Tetragonal Zn2InAs2 from first principles

Zn2InAs2 was built from Zn2InSb2 (P-3m1) by relaxing it anew from a structure of space group I4/mmm, then replacing Sb by As.

The geometry is from r2SCAN (our DFT code, 500 eV cutoff) under symmetry constraints. Values from the hybrid HSE06 (our DFT code), PBEsol (our DFT code) and the hybrid HSEsol+SOC (our DFT code) follow a separate relaxation.

Computing times, on virtual CPUs of a shared AMD EPYC server
Method | k-points | One run
r2SCAN (our DFT code) | 9×9×9 | 41 s on 1 CPU
r2SCAN (VASP) | 9×9×9 | not given
PBEsol (our DFT code) | 9×9×9 | 25 s on 1 CPU
r2SCAN+SOC (our DFT code) | 9×9×9 | 71 s on 1 CPU
r2SCAN-L (VASP) | 9×9×9 | not given
HSE06 (our DFT code) | 7×7×7 | 79 s on 4 CPUs
HSEsol+SOC (our DFT code) | 7×7×7 | 2.3 min on 12 CPUs
One run is the wall time to compute the 5-atom cell from scratch, at fixed geometry with those k-points, plus any analysis of its bands, orbitals and charges, which differs between methods.

A machine-learned potential finds that this structure, once disturbed, distorts and gains at least 45 meV per atom. HSE06 tends to make a metal's bands too wide and its moments too large, so a GGA is often nearer to measurement. HSEsol+SOC tends to make a metal's bands too wide and its moments too large, so a GGA is often nearer to measurement. HSEsol is HSE06's screened hybrid on PBEsol in place of PBE. The density of states is a broadened average over interpolated bands, and can be 20% or more from the value at the Fermi level itself.

Tetragonal, I4/mmm (No. 139), with a = 3.894 Å, c = 14.166 Å
Zn 4d (0, 1/2, 1/4)
In 2a (0, 0, 0)
As 4e (0, 0, 0.3646)

Method | Formation energy (eV/atom) | Volume per atom (Å³) | Density of states at E_F (states/eV per atom) | Highest phonon at Γ (cm⁻¹)
r2SCAN | −0.070 | 21.47 | 0.32 | n/a
HSE06 | −0.059 | 21.69 | 0.29 | 183
PBEsol | −0.007 | 20.42 | 0.35 | 194
HSEsol+SOC | n/a | 20.67 | 0.28 | n/a

It has no band gap in r2SCAN, and the states at the Fermi level are mainly As p. It has none in HSE06 or HSEsol+SOC either.

At 0 K, local-orbital LDA in the program CP2K finds no imaginary vibration at the zone centre, though HSE06 finds a vibration that is very soft or unstable.